HfPdAgAl (F-43m)

The starting structure is a calculated one from the Alexandria database (agm001352110).

How was it computed?
We optimised the atoms and lattice with plane-wave r2SCAN in our DFT code, keeping the symmetry. We then ran the hybrid HSE06 (our DFT code) on the result. For comparison we relaxed it with PBEsol (our DFT code) and the machine-learned potential PET-OMAD-S.

Computing times, on virtual CPUs of a shared AMD EPYC server
Method | k-points | One run
r2SCAN (our DFT code) | 10×10×10 | 30 s on 1 CPU
r2SCAN (GPAW) | 10×10×10 | not given
PBEsol (our DFT code) | 10×10×10 | 24 s on 1 CPU
r2SCAN+D3(BJ)-ATM+SOC (our DFT code) | 10×10×10 | 2.2 min on 1 CPU
MS-PBEl (VASP) | 10×10×10 | not given
HSE06 (our DFT code) | 10×10×10 | 37 s on 8 CPUs
PET-OMAD-S | n/a | under 1 s on 1 CPU
One run is the wall time to compute the 4-atom cell from scratch, at fixed geometry with those k-points, plus any analysis of its bands, orbitals and charges, which differs between methods.

The Fermi velocity is from interpolated bands, which at times puts it 10 to 20% too low. HSE06 tends to make a metal's bands too wide and its moments too large, so a GGA is often nearer to measurement. The density of states is a broadened average over interpolated bands, and can be 20% or more from the value at the Fermi level itself.

What does the calculation predict?
Property | Method and value
Formation energy (eV/atom) | r2SCAN gives −0.478, PBEsol gives −0.497, PET-OMAD-S gives −0.490
Volume per atom (Å³) | r2SCAN gives 16.90, PBEsol gives 16.63, PET-OMAD-S gives 16.60
Bulk modulus (GPa) | PBEsol gives 153, PET-OMAD-S gives 141
Density of states at E_F (states/eV per atom) | r2SCAN gives 0.37, HSE06 gives 0.29, PBEsol gives 0.40
Shear modulus (GPa) | PBEsol gives 27, PET-OMAD-S gives 28
Highest phonon at Γ (cm⁻¹) | PBEsol gives 227, PET-OMAD-S gives 227
Mean Fermi velocity (10⁵ m/s) | r2SCAN gives 5.5, HSE06 gives 6.4, PBEsol gives 5.2

It has no band gap in r2SCAN. It has none in HSE06 either.

What is known of its stability?
At 0 K, PBEsol finds no imaginary vibration at the zone centre.

Where are the atoms?
The crystal is cubic (F-43m). Its primitive cell in extended XYZ format, in Å:
4
Lattice="0 3.2333 3.2333 3.2333 0 3.2333 3.2333 3.2333 0" pbc="T T T"
Al 3.233 3.233 3.233
Pd 4.85 4.85 4.85
Ag 1.617 1.617 1.617
Hf 0 0 0